Fe5Co2Pt (R3m)

This crystal was built from Fe5Co2Ni (R3m; itself made from Fe by substitution) by replacing Ni by Pt.

Method
We optimised the atoms and lattice with plane-wave r2SCAN in our DFT code, keeping the symmetry. For comparison we relaxed it with the hybrid HSE06 (our DFT code) and PBEsol (our DFT code).

Computing times, on virtual CPUs of a shared AMD EPYC server
Method | k-points | One run
r2SCAN (our DFT code) | 11×11×11 | 4 min on 2 CPUs
r2SCAN (VASP) | 11×11×11 | not given
PBEsol (our DFT code) | 11×11×11 | 3.8 min on 1 CPU
HISS (our DFT code) | 9×9×9 | 1.7 min on 16 CPUs
HSE06 (our DFT code) | 9×9×9 | 1.8 min on 16 CPUs
PBEsol+DMFT (w2dynamics) | 10×10×10 | not given
One run is the wall time to compute the 8-atom cell from scratch, at fixed geometry with those k-points, plus any analysis of its bands, orbitals and charges, which differs between methods. DMFT's k-points and times are for primitive cells, which can have fewer atoms, and one run covers its bands and all the iterations of its loop.

r2SCAN tends to overstate a metal's moments. HSE06 tends to make a metal's bands too wide and its moments too large, so a GGA is often nearer to measurement. The density of states is a broadened average over interpolated bands, and can be 20% or more from the value at the Fermi level itself. Bulk Fe5Co2Pt was computed with parallel spins. At its relaxed geometry under PBEsol, the lower of two antiparallel starts ends about 45 meV per magnetic atom higher, and no other order was tried.

Structure
The crystal is trigonal (R3m). Its primitive cell in JSON:
{"lattice_angstrom": [[-2.0447, -3.5416, 0.0], [4.0895, 0.0, 0.0], [-2.0447, 1.1805, 6.7297]], "species": ["Fe", "Fe", "Fe", "Fe", "Fe", "Co", "Co", "Pt"], "fractional": [[0.1225, 0.245, 0.3675], [0.255, 0.5099, 0.7649], [0.4956, 0.9911, 0.4867], [0.6268, 0.2535, 0.8803], [0.7469, 0.4939, 0.2408], [0.0037, 0.0073, 0.011], [0.3749, 0.7498, 0.1247], [0.8747, 0.7494, 0.6241]]}

Properties
Method | Formation energy (eV/atom) | Spin moment per atom (μB) | Volume per atom (Å³) | Density of states at E_F (states/eV per atom)
r2SCAN | −0.141 | 2.33 | 12.18 | 0.56
HSE06 | −0.280 | 2.48 | 12.68 | 0.28
PBEsol | 0.004 | 2.14 | 11.70 | 0.89

It has no band gap in r2SCAN, and the states at the Fermi level are mainly Fe d and Co d. It has none in HISS or HSE06 either. Dynamical mean-field theory (PBEsol+DMFT in w2dynamics; U = 7.3 eV and J = 0.88 eV on Co d; U = 6.6 eV and J = 0.82 eV on Fe d) describes the paramagnet at 600 K. Such results depend on U and J. The paramagnet is a bad metal, in which d electrons of Fe scatter too strongly to form quasiparticles, so it has no mass enhancement. It has unscreened d moments of up to 2.4 μB.

Stability
At 0 K, the machine-learned potential MACE-MPA-0 finds no imaginary vibration in a supercell of 32 atoms.